Relaxed structures: SiC

In SiC, every Si atom was replaced by Ti, Sn, Hf or W. Each began in the structure of SiC, and the atoms and the lattice relaxed within its symmetry.

TiC (P63mc), unstable to distortion according to a learned potential, relaxed in PBEsol (VASP):
{"group": "P6_3mc", "cell": {"a": 3.125, "c": 15.412}, "sites": [["C", "2a", 0, 0, 0.3107], ["C", "2b", "1/3", "2/3", 0.0006], ["C", "2b", "1/3", "2/3", 0.6507], ["Ti", "2a", 0, 0, 0.063], ["Ti", "2b", "1/3", "2/3", 0.2213], ["Ti", "2b", "1/3", "2/3", 0.8768]]}

HfC (P63mc), relaxed in PBEsol (VASP):
{"group": "P6_3mc", "cell": {"a": 3.593, "c": 16.573}, "sites": [["C", "2a", 0, 0, 0.3742], ["C", "2b", "1/3", "2/3", 0.0353], ["C", "2b", "1/3", "2/3", 0.7069], ["Hf", "2a", 0, 0, 0.0022], ["Hf", "2b", "1/3", "2/3", 0.1665], ["Hf", "2b", "1/3", "2/3", 0.838]]}
